Relaxed structures: Mg4STe3

One point defect at a time was put into Mg4STe3: Mg vacancy (next to 4 Te); S vacancy. The perfect cell has 32 atoms. Its lattice was held, and the atoms relaxed.

A neutral Mg vacancy (next to 4 Te) in Mg4STe3 (Pmm2), 32-atom cell, spin-polarized, relaxed in r2SCAN:
{"group": "Fmm2", "cell": {"a": 17.713, "b": 17.837, "c": 12.401}, "sites": [["Mg", "4a", 0, 0, 0.0036], ["Mg", "8b", 0.25, 0.25, 0.4733], ["Mg", "8c", 0, 0.2407, 0.4711], ["Mg", "8d", 0.238, 0, 0.5034], ["Mg", "16e", 0.1229, 0.1359, 0.7578], ["Mg", "16e", 0.1241, 0.1363, 0.2522], ["S", "16e", 0.125, 0.2484, 0.371], ["Te", "8c", 0, 0.1203, 0.6197], ["Te", "8c", 0, 0.1379, 0.1149], ["Te", "8d", 0.1096, 0, 0.3668], ["Te", "8d", 0.1305, 0, 0.8755], ["Te", "16e", 0.248, 0.1315, 0.6216]]}

A neutral Mg vacancy (next to 4 Te) in Mg4STe3 (Pmm2), 32-atom cell, spin-polarized, relaxed in PBEsol:
{"group": "Fmm2", "cell": {"a": 17.648, "b": 17.784, "c": 12.334}, "sites": [["Mg", "4a", 0, 0, 0.0039], ["Mg", "8b", 0.25, 0.25, 0.4724], ["Mg", "8c", 0, 0.2387, 0.4724], ["Mg", "8d", 0.2364, 0, 0.5032], ["Mg", "16e", 0.1209, 0.1362, 0.7569], ["Mg", "16e", 0.124, 0.1355, 0.2532], ["S", "16e", 0.1246, 0.2483, 0.3713], ["Te", "8c", 0, 0.1151, 0.615], ["Te", "8c", 0, 0.1384, 0.1147], ["Te", "8d", 0.1053, 0, 0.3701], ["Te", "8d", 0.1311, 0, 0.8749], ["Te", "16e", 0.2475, 0.1316, 0.6219]]}

A neutral S vacancy in Mg4STe3 (Pmm2), 32-atom cell, relaxed in r2SCAN:
{"group": "Fmm2", "cell": {"a": 17.713, "b": 17.837, "c": 12.401}, "sites": [["Mg", "8c", 0, 0.0993, 0.6448], ["Mg", "8c", 0, 0.1139, 0.1287], ["Mg", "8d", 0.1231, 0, 0.3502], ["Mg", "8d", 0.1315, 0, 0.8436], ["Mg", "16e", 0.1232, 0.248, 0.3778], ["Mg", "16e", 0.2495, 0.1139, 0.1275], ["S", "4a", 0, 0, 0.245], ["S", "8d", 0.2457, 0, 0.2436], ["Te", "8b", 0.25, 0.25, 0.2444], ["Te", "8c", 0, 0.2474, 0.7401], ["Te", "16e", 0.1221, 0.1171, 0.4994], ["Te", "16e", 0.1243, 0.1178, 0.9912]]}

A neutral S vacancy in Mg4STe3 (Pmm2), 32-atom cell, relaxed in PBEsol:
{"group": "Fmm2", "cell": {"a": 17.648, "b": 17.784, "c": 12.334}, "sites": [["Mg", "8c", 0, 0.0983, 0.6477], ["Mg", "8c", 0, 0.1136, 0.1285], ["Mg", "8d", 0.1233, 0, 0.3503], ["Mg", "8d", 0.1298, 0, 0.8405], ["Mg", "16e", 0.1229, 0.2477, 0.3783], ["Mg", "16e", 0.2493, 0.1138, 0.1272], ["S", "4a", 0, 0, 0.2456], ["S", "8d", 0.2457, 0, 0.2438], ["Te", "8b", 0.25, 0.25, 0.2444], ["Te", "8c", 0, 0.2472, 0.7391], ["Te", "16e", 0.1213, 0.1167, 0.5007], ["Te", "16e", 0.124, 0.1172, 0.99]]}
